Computed properties of Cu2InAlO4 (C2/m)

The starting structure is that of CuInO2 (R-3m), with 1/2 of the In replaced by Al in one ordered arrangement.

Structure relaxed by PBEsol in a DFT program. Also run on that structure: the hybrid HSE06. Relaxed separately: the machine-learned potential SevenNet-0 and r2SCAN.

Computing times, on virtual CPUs of a shared Intel Xeon (Granite Rapids) server
Method | k-points | One run
PBEsol | 9×9×5 | 83 s on 1 CPU
r2SCAN | 9×9×5 | 2.7 min on 1 CPU
HSE06 | 5×5×3 | 4.4 min on 1 CPU
SevenNet-0 | n/a | 1.1 s on 1 CPU
One run is the wall time to compute the 8-atom cell from scratch, at fixed geometry with those k-points, plus any analysis of its bands, orbitals and charges, which differs between methods.

{"space_group": "C2/m (No. 12)", "abc_angstrom": [11.494, 3.053, 5.422], "angles": [90, 98.27, 90], "sites": [["O", "4i", 0.087, 0, 0.168], ["O", "4i", 0.4097, 0, 0.269], ["Al", "2b", 0, 0.5, 0], ["Cu", "4i", 0.2481, 0, 0.2115], ["In", "2c", 0, 0, 0.5]]}

Al has 6 O at 1.91 to 1.97 Å; In has 6 O at 2.15 to 2.18 Å.

Property | PBEsol | HSE06 | SevenNet-0 | r2SCAN
Band gap (eV) | 0.92 | 2.34 | n/a | 1.28
Formation energy (eV/atom) | −1.579 | n/a | −1.589 | −1.747
Volume per atom (Å³) | 11.77 | n/a | 12.27 | 11.78
Bulk modulus (GPa) | 154 | n/a | 140 | n/a
Harmonic-mean electron mass (m_e) | 0.523 | n/a | n/a | 0.541
Shear modulus (GPa) | 55 | n/a | 47 | n/a
Debye temperature from elasticity (K) | 449 | n/a | 419 | n/a
Highest TO phonon at Γ (cm⁻¹) | 705 | n/a | 671 | n/a

In PBEsol the gap is indirect; the valence edge is mainly Cu d; the conduction edge is mainly Cu d, O s and In s.

At 0 K, PBEsol finds no imaginary vibration at the zone centre.